Computed properties of PdCu4In3 (P3m1)

PdCu4In3 was built from CoCu4In3 (P3m1; itself made from Cu by substitution) by replacing Co by Ag, then replacing Ag by Pd.

Structure relaxed by r2SCAN in the program VASP. Relaxed separately: PBEsol (GPAW) and the machine-learned potential PET-OMat-S.

Computing times, on virtual CPUs of a shared Intel Xeon server
Method | k-points | One run
r2SCAN (VASP) | 15×15×2 | not given
r2SCAN (GPAW) | 15×15×2 | 3.1 min on 8 CPUs
PBEsol (GPAW) | 15×15×2 | 2.5 min on 6 CPUs
PET-OMat-S | n/a | under 1 s on 1 CPU
PBEsol+DMFT (w2dynamics) | 14×14×2 | not given
One run is the wall time to compute the 8-atom cell from scratch, at fixed geometry with those k-points, plus any analysis of its bands, orbitals and charges, which differs between methods. DMFT's k-points and times are for primitive cells, which can have fewer atoms, and one run covers its bands and all the iterations of its loop.

A machine-learned potential finds that this structure, once disturbed, distorts and gains at least 216 meV per atom. The density of states is a broadened average over interpolated bands, and can be 20% or more from the value at the Fermi level itself.

The crystal is trigonal (P3m1). Its primitive cell in POSCAR format:
PdCu4In3
1.0
3.0595 0 0
-1.5297 2.6496 0
0 0 16.6768
Pd Cu In
1 4 3
Direct
0 0 0.3849
0.3333 0.6667 0.2727
0.3333 0.6667 0.4973
0.3333 0.6667 0.7476
0 0 0.8506
0.3333 0.6667 0.9779
0.6667 0.3333 0.1476
0.6667 0.3333 0.6214

Formation energy (eV/atom): r2SCAN gives 0.177, PBEsol gives 0.171, PET-OMat-S gives 0.162
Volume per atom (Å³): r2SCAN gives 16.90, PBEsol gives 16.45, PET-OMat-S gives 17.31
Bulk modulus (GPa): PET-OMat-S gives 77
Density of states at E_F (states/eV per atom): r2SCAN gives 0.36, PBEsol gives 0.38

It has no band gap in r2SCAN. Dynamical mean-field theory (PBEsol+DMFT in w2dynamics; U = 5.1 eV and J = 0.7 eV on Pd d) describes the paramagnet at 600 K. Such results depend on U and J. The paramagnet is a Fermi liquid. It has a mass enhancement of 1.0 and no large unscreened d moment.

At 0 K, PET-OMat-S finds it unstable, with imaginary vibration in a supercell of 32 atoms (down to 63i cm⁻¹). In r2SCAN it is unstable against its elements.